PdNiBi (P-62m)

This crystal was modelled from CoNiAs (P-62m) by replacing Co by Pd, then replacing As by Bi.

Method
Structure relaxed by r2SCAN in a DFT program. Relaxed separately: the hybrid HSE06, PBEsol and the machine-learned potential MACE-MPA-0.

Computing times, on virtual CPUs of a shared AMD EPYC server
Method | k-points | One run
r2SCAN | 7×7×9 | 78 s on 1 CPU
PBEsol | 7×7×9 | 57 s on 1 CPU
r2SCAN+rVV10 | 7×7×9 | 61 s on 1 CPU
HSE06 | 7×7×9 | 79 s on 12 CPUs
MACE-MPA-0 | n/a | under 1 s on 1 CPU
PBEsol+DMFT (w2dynamics) | 8×6×6 | not given
One run is the wall time to compute the 9-atom cell from scratch, at fixed geometry with those k-points, plus any analysis of its bands, orbitals and charges, which differs between methods. DMFT's k-points and times are for primitive cells, which can have fewer atoms, and one run covers its bands and all the iterations of its loop.

A machine-learned potential finds that this structure, once disturbed, distorts and gains at least 54 meV per atom. The properties listed below are for a state with no moment on Ni. HSE06 tends to make a metal's bands too wide and its moments too large, so a GGA is often nearer to measurement. The density of states is a broadened average over interpolated bands, and can be 20% or more from the value at the Fermi level itself.

Properties
Property | r2SCAN | HSE06 | PBEsol | MACE-MPA-0
Formation energy (eV/atom) | 0.044 | −0.142 | 0.016 | 0.004
Volume per atom (Å³) | 17.75 | 17.19 | 17.19 | 18.21
Bulk modulus (GPa) | n/a | 114 | 93 | n/a
Density of states at E_F (states/eV per atom) | 0.45 | 0.29 | 0.48 | n/a
Shear modulus (GPa) | n/a | 27 | 16 | n/a
Debye temperature from elasticity (K) | n/a | 194 | 150 | n/a
Highest phonon at Γ (cm⁻¹) | 247 | 238 | 256 | 232

It has no band gap in r2SCAN. It has none in HSE06 either. With 9×9×12 k-points in place of 7×7×9, r2SCAN gives a density of states at E_F of 0.49 states/eV per atom. Dynamical mean-field theory (PBEsol+DMFT in w2dynamics; U = 8.5 eV and J = 0.93 eV on Ni d; U = 5.1 eV and J = 0.7 eV on Pd d) describes the paramagnet at 600 K. Such results depend on U and J. The paramagnet is a Fermi liquid. It has a mass enhancement of 1.3 and no large unscreened d moment.

Stability
At 0 K, r2SCAN finds no imaginary vibration at the zone centre, though MACE-MPA-0 finds it unstable, with imaginary vibration in a supercell of 72 atoms (down to 35i cm⁻¹). In r2SCAN it is unstable against its elements.

Structure
Hexagonal, P-62m (No. 189), with a = 6.499 Å, c = 4.367 Å
Pd 3f (0, 0.5269, 0)
Ni 3g (0, 0.7770, 1/2)
Bi 1a (0, 0, 0), 2d (1/3, 2/3, 1/2)